Orthorhombic Ta2WVS8 from first principles

The starting structure is that of WS2 (P6_3/mmc), with 1/2 of the W replaced by Ta and 1/4 of the W replaced by V in one ordered arrangement.

How was it computed?
The geometry is from r2SCAN+D3(BJ) (VASP, 500 eV cutoff) under symmetry constraints. Values from rev-vdW-DF2 (VASP) follow a separate relaxation.

Computing times, on virtual CPUs of a shared Intel Xeon server
Method | k-points | One run
r2SCAN+D3(BJ) (VASP) | 10×10×10 | not given
rev-vdW-DF2 (VASP) | 10×10×10 | not given
TM (VASP) | 10×10×10 | not given
r2SCAN+rVV10 (VASP) | 10×10×10 | not given
PBEsol+DMFT (w2dynamics) | 10×10×10 | 15 min on 16 CPUs
One run is the wall time to compute the 12-atom cell from scratch, at fixed geometry with those k-points, plus any analysis of its bands, orbitals and charges, which differs between methods. DMFT's k-points and times are for primitive cells, which can have fewer atoms, and one run covers its bands and all the iterations of its loop.

The formation energy's elemental references include the S8 molecule. The density of states is a broadened average over interpolated bands, and can be 20% or more from the value at the Fermi level itself. The k-mesh alone can make changes of about 3% in the density of states, so its trend here is hardly resolved.

Where are the atoms?
{"space_group": "Imm2 (No. 44)", "abc_angstrom": [3.25, 24.349, 5.635], "angles": [90, 90, 90], "sites": [["S", "4d", 0, 0.1853, 0.6666], ["S", "4d", 0, 0.439, 0.338], ["S", "4d", 0, 0.3146, 0.667], ["S", "4d", 0, 0.0605, 0.3276], ["V", "2b", 0.5, 0, 0.1716], ["Ta", "4d", 0, 0.2501, 0.3337], ["W", "2a", 0, 0, 0.6627]]}

What does the calculation predict?
Property | Method and value
Formation energy (eV/atom) | r2SCAN+D3(BJ) gives −1.117, rev-vdW-DF2 gives −1.079
Volume per atom (Å³) | r2SCAN+D3(BJ) gives 18.58, rev-vdW-DF2 gives 18.52
Density of states within 0.4 eV of E_F (states/eV per atom) | r2SCAN+D3(BJ) gives 0.51, rev-vdW-DF2 gives 0.57

It has no band gap in r2SCAN+D3(BJ), and the states at the Fermi level are mainly Ta d and V d. Dynamical mean-field theory (PBEsol+DMFT in w2dynamics; U = 4.9 eV and J = 0.64 eV on V d; a static U of 3 eV on S p) describes the paramagnet at 600 K. Such results depend on U and J, and some true Mott insulators stay metals. The paramagnet is a Fermi liquid. It has a mass enhancement of 1.1 and no large unscreened d moment.